Relaxed structures: AgP2BiSe6

Sheets with different numbers of (0001) layers were taken from layered AgP2BiSe6, stacked as in the bulk. Each sheet stands free in vacuum, and its atoms and in-plane lattice relaxed.

AgP2BiSe6 (R-3), relaxed in PBE+D3(BJ):
{"group": "R-3", "cell": {"a": 6.638, "c": 38.913}, "sites": [["Ag", "6c", 0, 0, 0.4034], ["Bi", "6c", 0, 0, 0.0886], ["P", "6c", 0, 0, 0.22], ["P", "6c", 0, 0, 0.2783], ["Se", "18f", 0.0058, 0.3644, 0.3699], ["Se", "18f", 0.009, 0.6248, 0.1284]]}

A sheet of AgP2BiSe6 (R-3), 1 layer, relaxed in PBE+D3(BJ):
10
Lattice="6.6284 0 0 -3.3142 5.7404 0 0 0 16.5754" pbc="T T F"
Se 0.894 1.93 6.498
Se -2.09 4.001 6.498
Se 1.196 5.55 6.498
P 0 3.827 7.208
Ag 3.314 1.913 7.801
Bi 0 0 8.536
P 0 3.827 9.488
Se 2.537 0.06 10.077
Se 5.308 2.167 10.077
Se 2.098 3.513 10.077

A sheet of AgP2BiSe6 (R-3), 2 layers, relaxed in PBE+D3(BJ):
20
Lattice="6.6311 0 0 -3.3156 5.7427 0 0 0 23.1257" pbc="T T F"
Se 0.919 1.94 6.487
Se -2.095 3.977 6.487
Se 1.176 5.569 6.487
P 0 3.828 7.182
Ag 3.316 1.914 7.865
Bi 0 0 8.511
P 0 3.828 9.461
Se 2.512 0.043 10.075
Se 5.338 2.154 10.075
Se 2.097 3.545 10.075
Se 4.534 0.283 13.051
Se 1.293 1.674 13.051
Se 4.119 3.785 13.051
P 0 0 13.665
Bi 0 3.828 14.615
Ag 3.316 1.914 15.261
P 0 0 15.944
Se -0.919 1.888 16.639
Se 2.14 4.002 16.639
Se -1.221 5.595 16.639

A sheet of AgP2BiSe6 (R-3), 3 layers, relaxed in PBE+D3(BJ):
30
Lattice="6.6343 0 0 -3.3171 5.7454 0 0 0 29.5456" pbc="T T F"
Se 0.924 1.944 6.479
Se -2.096 3.973 6.479
Se 1.171 5.574 6.479
P 0 3.83 7.173
Ag 3.317 1.915 7.868
Bi 0 0 8.498
P 0 3.83 9.451
Se 2.509 0.04 10.067
Se 5.346 2.153 10.067
Se 2.097 3.553 10.067
Se 4.531 0.293 13.046
Se 1.306 1.675 13.046
Se 4.115 3.777 13.046
P 0 0 13.636
Bi 0 3.83 14.601
Ag 3.317 1.915 15.316
P 0 0 15.906
Se -0.919 1.882 16.625
Se 2.147 4.008 16.625
Se -1.227 5.6 16.625
Se 4.222 0.029 19.487
Se 1.231 2.075 19.487
Se 4.498 3.642 19.487
P 3.317 1.915 20.219
Ag 0 0 20.744
Bi 0 3.83 21.517
P 3.317 1.915 22.492
Se 1.994 0.249 23.062
Se 5.421 1.603 23.062
Se 2.536 3.894 23.062
